ZnTiSb2 (R3m)

The starting structure is that of AlSb (F-43m), with Al replaced by equal parts of Zn and Ti in one ordered arrangement.

Method
PBE: plane-wave DFT (VASP), gave the structure
PET-OMAD-S: machine-learned potential, relaxed for itself

Computing times, on virtual CPUs of a shared server
Method | k-points | One run
PBE (VASP) | 10×10×10 | 3.4 min on 2 CPUs
PET-OMAD-S | n/a | under 1 s on 1 CPU
One run is the wall time to compute the 4-atom cell from scratch, at fixed geometry with those k-points, plus any analysis of its bands, orbitals and charges, which differs between methods.

A machine-learned potential finds that this structure, once disturbed, distorts and gains at least 200 meV per atom.

Properties
Property | Method and value
Band gap (eV) | PBE gives 0.11
Formation energy (eV/atom) | PBE gives 0.113, PET-OMAD-S gives 0.178
Volume per atom (Å³) | PBE gives 30.28, PET-OMAD-S gives 28.88

Stability
At 0 K, PET-OMAD-S finds a vibration that is very soft or unstable. In PBE it is unstable against its elements.

Structure
data_ZnTiSb2
_symmetry_space_group_name_H-M 'R3m'
_symmetry_Int_Tables_number 160
_cell_length_a 4.455
_cell_length_b 4.455
_cell_length_c 21.145
_cell_angle_alpha 90
_cell_angle_beta 90
_cell_angle_gamma 120
loop_
_atom_site_label
_atom_site_fract_x
_atom_site_fract_y
_atom_site_fract_z
Ti1 0 0 0.497
Zn1 0 0 0.0063
Sb1 0 0 0.3726
Sb2 0 0 0.8742

Ti has 4 Sb at 2.63 to 2.73 Å; Zn has 4 Sb at 2.66 to 2.79 Å.